Relaxed structures: BiI3

In BiI3, a fraction x of the Bi atoms was replaced by Sb. Every composition used one cell of 8 atoms with 2 of these sites, and the atoms and the lattice relaxed.

BiI3 (R-3), relaxed in PBE+D3(BJ) (VASP):
{"group": "R-3", "cell": {"a": 7.525, "c": 20.635}, "sites": [["Bi", "6c", 0, 0, 0.3335], ["I", "18f", 0.0001, 0.3354, 0.579]]}

SbI3 (R-3), relaxed in PBE+D3(BJ) (VASP):
{"group": "R-3", "cell": {"a": 7.389, "c": 20.482}, "sites": [["I", "18f", 0, 0.669, 0.7534], ["Sb", "6c", 0, 0, 0.3329]]}
